Crystal record: Pb4C3Ge (Cm)

This crystal was built from Si4C3Ge (Cm; itself made from Si by substitution) by replacing Si by Pb.

GPAW relaxed the cell in PBE, with GPAW's PBE PAW data sets, plane waves to 550 eV, Gaussian smearing of 0.1 eV. A copy was also relaxed with the machine-learned potential SevenNet-0.

Computing times, on virtual CPUs of a shared server
Method | k-points | One run
PBE (GPAW) | 13×13×5 | 5.4 min on 8 CPUs
r2SCAN (VASP) | 13×13×5 | not given
SevenNet-0 | n/a | under 1 s on 1 CPU
One run is the wall time to compute the 8-atom cell from scratch, at fixed geometry with those k-points, plus any analysis of its bands, orbitals and charges, which differs between methods.

An atom moved by 1.3 Å as the cell relaxed, so its bonds may not be those that it was built with. The cell's proportions changed by 30% as it relaxed. A machine-learned potential finds that this structure, once disturbed, distorts and gains at least 381 meV per atom. The density of states is a broadened average over interpolated bands, and can be 20% or more from the value at the Fermi level itself. The formation energy's elemental references include diamond-cubic C.

Formation energy (eV/atom): PBE gives 0.772, SevenNet-0 gives 0.689
Volume per atom (Å³): PBE gives 21.16, SevenNet-0 gives 21.69
Bulk modulus (GPa): SevenNet-0 gives 42
Density of states at E_F (states/eV per atom): PBE gives 0.36

It has no band gap in PBE, and the states at the Fermi level are mainly Pb p and C p.

At 0 K, SevenNet-0 finds it unstable, with imaginary vibration in a supercell of 32 atoms (down to 33i cm⁻¹). In PBE it is unstable against its elements.

The crystal is monoclinic (Cm). Its primitive cell in fractional coordinates:
a, b, c = 6.384, 6.384, 9.476 Å; α, β, γ = 102.1°, 102.1°, 26.68°
C 0.6932 0.6932 0.4822
C 0.15 0.15 0.4173
C 0.0622 0.0622 0.298
Pb 0.1219 0.1219 0.0718
Pb 0.607 0.607 0.7022
Pb 0.4005 0.4005 0.2921
Pb 0.3593 0.3593 0.8973
Ge 0.856 0.856 0.5891